Computed properties of EuScAl8 (C2/m)

The starting structure is that of EuAl4 (I4/mmm), with half of the Eu replaced by Sc in one ordered arrangement.

How was it computed?
Structure relaxed by LDA in the program VASP.

Computing times, on virtual CPUs of a shared server
Method | k-points | One run
LDA (VASP) | 8×8×5 | 11 min on 16 CPUs
One run is the wall time to compute the 10-atom cell from scratch, at fixed geometry with those k-points, plus any analysis of its bands, orbitals and charges, which differs between methods.

The density of states is a broadened average over interpolated bands, and can be 20% or more from the value at the Fermi level itself. LDA: Without U the 4f levels lie too near the Fermi level. The spins were started parallel, and another order may lie lower. The k-mesh alone can make changes of about 3% in the density of states, so its trend here is hardly resolved.

Where are the atoms?
data_EuScAl8
_symmetry_space_group_name_H-M 'C2/m'
_symmetry_Int_Tables_number 12
_cell_length_a 12.037
_cell_length_b 4.247
_cell_length_c 7.828
_cell_angle_alpha 90
_cell_angle_beta 108.91
_cell_angle_gamma 90
loop_
_atom_site_label
_atom_site_fract_x
_atom_site_fract_y
_atom_site_fract_z
Al1 0.2583 0 0.3619
Al2 0.7765 0 0.1244
Al3 0.6221 0 0.2906
Al4 0.4055 0 0.172
Sc1 0 0 0
Eu1 0 0 0.5

What does the calculation predict?
Property | LDA
Formation energy (eV/atom) | −0.209
Spin moment per atom (μB) | 0.68
Volume per atom (Å³) | 18.93
Density of states at E_F (states/eV per atom) | 0.53

It has no band gap in LDA, and the states at the Fermi level are mainly Eu f and Sc d. The machine-learned potential SevenNet-l3i5 has no result, as it relaxes the parent to another structure.